Trigonal Hf2Ti3VN6 from first principles

Hf2Ti3VN6 was derived from Hf2Ti3NbN6 (P-3m1; itself made from TiN by substitution) by replacing Nb by V.

Method
Our DFT code relaxed the cell in r2SCAN, with our DFT code's soft PAW datasets, plane waves to 500 eV, Gaussian smearing of 0.1 eV. That geometry also served for the hybrid HSE06 (our DFT code). A copy was also relaxed with PBEsol (our DFT code).

Computing times, on virtual CPUs of a shared Intel Xeon server
Method | k-points | One run
r2SCAN (our DFT code) | 11×11×2 | 58 s on 1 CPU
r2SCAN (VASP) | 11×11×2 | not given
PBEsol (our DFT code) | 11×11×2 | 24 s on 1 CPU
r2SCAN+rVV10 (our DFT code) | 11×11×2 | 46 s on 1 CPU
HSE06 (our DFT code) | 10×10×2 | 2.7 min on 4 CPUs
One run is the wall time to compute the 12-atom cell from scratch, at fixed geometry with those k-points, plus any analysis of its bands, orbitals and charges, which differs between methods.

HSE06 tends to make a metal's bands too wide and its moments too large, so a GGA is often nearer to measurement. The density of states is a broadened average over interpolated bands, and can be 20% or more from the value at the Fermi level itself.

Structure
data_Hf2Ti3VN6
_symmetry_space_group_name_H-M 'P-3m1'
_symmetry_Int_Tables_number 164
_cell_length_a 3.065
_cell_length_b 3.065
_cell_length_c 14.867
_cell_angle_alpha 90
_cell_angle_beta 90
_cell_angle_gamma 120
loop_
_atom_site_label
_atom_site_fract_x
_atom_site_fract_y
_atom_site_fract_z
N1 0.6667 0.3333 0.0823
N2 0 0 0.2611
N3 0.3333 0.6667 0.4223
Ti1 0 0 0
Ti2 0.6667 0.3333 0.3452
V1 0 0 0.5
Hf1 0.3333 0.6667 0.171

Stability
At 0 K, PBEsol finds an imaginary vibration in a supercell of 600 atoms, which may only come from too few k-points.

Properties
Formation energy (eV/atom): r2SCAN gives −1.758, PBEsol gives −1.743
Volume per atom (Å³): r2SCAN gives 10.08, PBEsol gives 9.88
Bulk modulus (GPa): PBEsol gives 291
Density of states within 0.4 eV of E_F (states/eV per atom): r2SCAN gives 0.49, HSE06 gives 0.36, PBEsol gives 0.49
Shear modulus (GPa): PBEsol gives 177
Debye temperature from elasticity (K): PBEsol gives 687

It has no band gap in r2SCAN, and the states at the Fermi level are mainly Ti d and V d. It has none in HSE06 either. PBEsol+DMFT in the program w2dynamics has no result, as it moved more charge than its fixed density allows.